Relaxed structures: La4SnSbSe2

One point defect at a time was put into La4SnSbSe2: Sb-on-Se antisite (site 1 of 2); Sn-on-Se antisite (site 2 of 2); Sb vacancy. The perfect cell has 32 atoms. Its lattice was held, and the atoms relaxed.

A neutral Sb-on-Se antisite (site 1 of 2) in La4SnSbSe2 (P2/m), 32-atom cell, relaxed in r2SCAN:
{"group": "C2/m", "cell": {"a": 17.931, "b": 9.035, "c": 12.728, "beta": 90.65}, "sites": [["La", "4i", 0.0007, 0.5, 0.7521], ["La", "4i", 0.0014, 0, 0.7495], ["La", "4i", 0.2481, 0, 0.7472], ["La", "4i", 0.2489, 0.5, 0.7466], ["La", "8j", 0.1239, 0.2543, 0.9991], ["La", "8j", 0.1276, 0.2503, 0.5007], ["Sb", "2a", 0, 0, 0], ["Sb", "2c", 0, 0, 0.5], ["Sb", "2d", 0, 0.5, 0.5], ["Sb", "4i", 0.2483, 0, 0.0003], ["Se", "2b", 0, 0.5, 0], ["Se", "4i", 0.2498, 0, 0.5001], ["Se", "8j", 0.1252, 0.2517, 0.7487], ["Sn", "8j", 0.1257, 0.2511, 0.2512]]}

A neutral Sb-on-Se antisite (site 1 of 2) in La4SnSbSe2 (P2/m), 32-atom cell, relaxed in PBEsol:
{"group": "C2/m", "cell": {"a": 17.621, "b": 8.89, "c": 12.517, "beta": 90.85}, "sites": [["La", "4i", 0.0024, 0.5, 0.7529], ["La", "4i", 0.003, 0, 0.7495], ["La", "4i", 0.2462, 0, 0.7467], ["La", "4i", 0.2469, 0.5, 0.7456], ["La", "8j", 0.1235, 0.2557, 0.9972], ["La", "8j", 0.1286, 0.2503, 0.5027], ["Sb", "2a", 0, 0, 0], ["Sb", "2c", 0, 0, 0.5], ["Sb", "2d", 0, 0.5, 0.5], ["Sb", "4i", 0.2476, 0, 0.0006], ["Se", "2b", 0, 0.5, 0], ["Se", "4i", 0.2498, 0, 0.5002], ["Se", "8j", 0.1249, 0.2513, 0.7492], ["Sn", "8j", 0.1258, 0.2509, 0.251]]}

A neutral Sn-on-Se antisite (site 2 of 2) in La4SnSbSe2 (P2/m), 32-atom cell, relaxed in r2SCAN:
{"group": "C2/m", "cell": {"a": 17.931, "b": 9.035, "c": 12.728, "beta": 90.65}, "sites": [["La", "4i", 0.0018, 0.5, 0.7507], ["La", "4i", 0.0022, 0, 0.7489], ["La", "4i", 0.2468, 0, 0.7495], ["La", "4i", 0.248, 0.5, 0.7489], ["La", "8j", 0.124, 0.2549, 0.9971], ["La", "8j", 0.1266, 0.2506, 0.5026], ["Sb", "8j", 0.1259, 0.2517, 0.2513], ["Se", "2b", 0, 0.5, 0], ["Se", "4i", 0.2495, 0, 0.5], ["Se", "8j", 0.1254, 0.2524, 0.7482], ["Sn", "2a", 0, 0, 0], ["Sn", "2c", 0, 0, 0.5], ["Sn", "2d", 0, 0.5, 0.5], ["Sn", "4i", 0.2488, 0, 0.0006]]}

A neutral Sn-on-Se antisite (site 2 of 2) in La4SnSbSe2 (P2/m), 32-atom cell, relaxed in PBEsol:
{"group": "C2/m", "cell": {"a": 17.621, "b": 8.89, "c": 12.517, "beta": 90.85}, "sites": [["La", "4i", 0.0028, 0.5, 0.7526], ["La", "4i", 0.003, 0, 0.7486], ["La", "4i", 0.2458, 0, 0.7473], ["La", "4i", 0.247, 0.5, 0.7464], ["La", "8j", 0.1234, 0.2572, 0.9963], ["La", "8j", 0.1285, 0.251, 0.5033], ["Sb", "8j", 0.1258, 0.2512, 0.2508], ["Se", "2b", 0, 0.5, 0], ["Se", "4i", 0.2495, 0, 0.5002], ["Se", "8j", 0.1251, 0.2516, 0.7487], ["Sn", "2a", 0, 0, 0], ["Sn", "2c", 0, 0, 0.5], ["Sn", "2d", 0, 0.5, 0.5], ["Sn", "4i", 0.2478, 0, 0.0009]]}

A neutral Sb vacancy in La4SnSbSe2 (P2/m), 32-atom cell, relaxed in r2SCAN:
{"group": "C2/m", "cell": {"a": 17.931, "b": 9.035, "c": 12.728, "beta": 90.65}, "sites": [["La", "4i", 0.0021, 0.5, 0.7528], ["La", "4i", 0.0024, 0, 0.7537], ["La", "4i", 0.2487, 0.5, 0.7475], ["La", "4i", 0.249, 0, 0.747], ["La", "8j", 0.1226, 0.2496, 0.9994], ["La", "8j", 0.1284, 0.2503, 0.5016], ["Sb", "2d", 0, 0.5, 0.5], ["Sb", "4i", 0.2498, 0.5, 0.0004], ["Se", "2a", 0, 0, 0], ["Se", "2b", 0, 0.5, 0], ["Se", "4i", 0.2481, 0.5, 0.5005], ["Se", "8j", 0.1251, 0.2492, 0.7492], ["Sn", "8j", 0.1236, 0.2483, 0.2526]]}

A neutral Sb vacancy in La4SnSbSe2 (P2/m), 32-atom cell, relaxed in PBEsol:
{"group": "C2/m", "cell": {"a": 17.621, "b": 8.89, "c": 12.517, "beta": 90.85}, "sites": [["La", "4i", 0.0037, 0.5, 0.7537], ["La", "4i", 0.0039, 0, 0.7556], ["La", "4i", 0.2469, 0.5, 0.7469], ["La", "4i", 0.247, 0, 0.7463], ["La", "8j", 0.1218, 0.2499, 0.9976], ["La", "8j", 0.1296, 0.2505, 0.5036], ["Sb", "2d", 0, 0.5, 0.5], ["Sb", "4i", 0.2499, 0.5, 0.0005], ["Se", "2a", 0, 0, 0], ["Se", "2b", 0, 0.5, 0], ["Se", "4i", 0.2477, 0.5, 0.5007], ["Se", "8j", 0.1251, 0.2496, 0.7497], ["Sn", "8j", 0.1237, 0.2484, 0.2527]]}
